Relaxed structures: La4AlSn3

One point defect at a time was put into La4AlSn3: La vacancy (next to 1 Al and 6 Sn); La vacancy (next to 7 Sn). The perfect cell has 32 atoms. Its lattice was held, and the atoms relaxed.

A neutral La vacancy (next to 1 Al and 6 Sn) in La4AlSn3 (Pmm2), 32-atom cell, relaxed in r2SCAN:
{"group": "Fmm2", "cell": {"a": 9.635, "b": 17.662, "c": 23.902}, "sites": [["Al", "4a", 0, 0, 0.3534], ["Al", "4a", 0, 0, 0.861], ["Al", "8c", 0, 0.2488, 0.8589], ["La", "4a", 0, 0, 0.0018], ["La", "8b", 0.25, 0.25, 0.2539], ["La", "8c", 0, 0.1225, 0.6374], ["La", "8c", 0, 0.1243, 0.1404], ["La", "8c", 0, 0.2468, 0], ["La", "8d", 0.2472, 0, 0.754], ["La", "16e", 0.2462, 0.1239, 0.3906], ["Sn", "8b", 0.25, 0.25, 0.1148], ["Sn", "8c", 0, 0.125, 0.7844], ["Sn", "8c", 0, 0.1265, 0.2827], ["Sn", "8d", 0.2471, 0, 0.1152], ["Sn", "16e", 0.2443, 0.1246, 0.5314]]}

A neutral La vacancy (next to 1 Al and 6 Sn) in La4AlSn3 (Pmm2), 32-atom cell, relaxed in PBEsol:
{"group": "Fmm2", "cell": {"a": 9.468, "b": 17.427, "c": 23.607}, "sites": [["Al", "4a", 0, 0, 0.1391], ["Al", "4a", 0, 0, 0.645], ["Al", "8c", 0, 0.2489, 0.141], ["La", "4a", 0, 0, 0.9984], ["La", "8b", 0.25, 0.25, 0.2468], ["La", "8c", 0, 0.1234, 0.361], ["La", "8c", 0, 0.1243, 0.8594], ["La", "8c", 0, 0.2455, 0.0006], ["La", "8d", 0.2481, 0, 0.2462], ["La", "16e", 0.246, 0.124, 0.609], ["Sn", "8b", 0.25, 0.25, 0.386], ["Sn", "8c", 0, 0.125, 0.216], ["Sn", "8c", 0, 0.1264, 0.7176], ["Sn", "8d", 0.248, 0, 0.8847], ["Sn", "16e", 0.2414, 0.1236, 0.4689]]}

A neutral La vacancy (next to 7 Sn) in La4AlSn3 (Pmm2), 32-atom cell, relaxed in r2SCAN:
{"group": "Fmm2", "cell": {"a": 9.635, "b": 17.662, "c": 23.902}, "sites": [["Al", "8c", 0, 0.1248, 0.484], ["Al", "8c", 0, 0.1254, 0.9849], ["La", "4a", 0, 0, 0.2637], ["La", "8b", 0.25, 0.25, 0.0149], ["La", "8c", 0, 0.1222, 0.6291], ["La", "8c", 0, 0.1246, 0.1251], ["La", "8c", 0, 0.2465, 0.2655], ["La", "8d", 0.2465, 0, 0.5155], ["La", "16e", 0.2462, 0.124, 0.8783], ["Sn", "4a", 0, 0, 0.4077], ["Sn", "4a", 0, 0, 0.9129], ["Sn", "8b", 0.25, 0.25, 0.1543], ["Sn", "8c", 0, 0.2492, 0.4091], ["Sn", "8d", 0.2466, 0, 0.1546], ["Sn", "16e", 0.2435, 0.1242, 0.7377]]}

A neutral La vacancy (next to 7 Sn) in La4AlSn3 (Pmm2), 32-atom cell, relaxed in PBEsol:
{"group": "Fmm2", "cell": {"a": 9.468, "b": 17.427, "c": 23.607}, "sites": [["Al", "8c", 0, 0.1248, 0.5157], ["Al", "8c", 0, 0.1253, 0.0148], ["La", "4a", 0, 0, 0.7359], ["La", "8b", 0.25, 0.25, 0.4844], ["La", "8c", 0, 0.1234, 0.3728], ["La", "8c", 0, 0.1244, 0.8749], ["La", "8c", 0, 0.2448, 0.734], ["La", "8d", 0.2473, 0, 0.4842], ["La", "16e", 0.2463, 0.1241, 0.1222], ["Sn", "4a", 0, 0, 0.0883], ["Sn", "4a", 0, 0, 0.5923], ["Sn", "8b", 0.25, 0.25, 0.3449], ["Sn", "8c", 0, 0.2492, 0.5909], ["Sn", "8d", 0.248, 0, 0.8456], ["Sn", "16e", 0.2403, 0.1234, 0.2621]]}
